Relaxed structures: ThAl2

One point defect at a time was put into ThAl2: Al vacancy; Th interstitial. The perfect cell has 36 atoms. Its lattice was held, and the atoms relaxed.

A neutral Al vacancy in ThAl2 (P6/mmm), 36-atom cell, relaxed in r2SCAN:
{"group": "R32", "cell": {"a": 15.252, "c": 12.571}, "sites": [["Al", "6c", 0, 0, 0.3321], ["Al", "9d", 0, 0.1569, 0], ["Al", "9d", 0, 0.5004, 0], ["Al", "9d", 0, 0.6676, 0], ["Al", "18f", 0.0004, 0.1668, 0.6662], ["Al", "18f", 0.0028, 0.4994, 0.6669], ["Th", "9e", 0, 0.3345, 0.5], ["Th", "9e", 0, 0.8322, 0.5], ["Th", "18f", 0.0007, 0.8321, 0.8329]]}

A neutral Al vacancy in ThAl2 (P6/mmm), 36-atom cell, relaxed in PBEsol:
{"group": "R32", "cell": {"a": 15.258, "c": 12.204}, "sites": [["Al", "6c", 0, 0, 0.333], ["Al", "9d", 0, 0.1561, 0], ["Al", "9d", 0, 0.5004, 0], ["Al", "9d", 0, 0.6676, 0], ["Al", "18f", 0.0004, 0.1669, 0.6663], ["Al", "18f", 0.0029, 0.4995, 0.6669], ["Th", "9e", 0, 0.3343, 0.5], ["Th", "9e", 0, 0.8319, 0.5], ["Th", "18f", 0.0006, 0.8325, 0.833]]}

A neutral Th interstitial in ThAl2 (P6/mmm), 36-atom cell, relaxed in r2SCAN:
{"group": "R32", "cell": {"a": 15.252, "c": 12.571}, "sites": [["Al", "3a", 0, 0, 0], ["Al", "6c", 0, 0, 0.2621], ["Al", "9d", 0, 0.1671, 0], ["Al", "9d", 0, 0.4983, 0], ["Al", "9d", 0, 0.6699, 0], ["Al", "18f", 0.0008, 0.1605, 0.3368], ["Al", "18f", 0.0014, 0.4975, 0.3376], ["Th", "3b", 0, 0, 0.5], ["Th", "9e", 0, 0.3308, 0.5], ["Th", "9e", 0, 0.8059, 0.5], ["Th", "18f", 0.0013, 0.826, 0.1636]]}

A neutral Th interstitial in ThAl2 (P6/mmm), 36-atom cell, relaxed in PBEsol:
{"group": "R32", "cell": {"a": 15.258, "c": 12.204}, "sites": [["Al", "3b", 0, 0, 0.5], ["Al", "6c", 0, 0, 0.2443], ["Al", "9e", 0, 0.1671, 0.5], ["Al", "9e", 0, 0.4978, 0.5], ["Al", "9e", 0, 0.6694, 0.5], ["Al", "18f", 0.0006, 0.16, 0.8361], ["Al", "18f", 0.0015, 0.4976, 0.8383], ["Th", "3a", 0, 0, 0], ["Th", "9d", 0, 0.3304, 0], ["Th", "9d", 0, 0.8071, 0], ["Th", "18f", 0.0018, 0.8254, 0.6635]]}
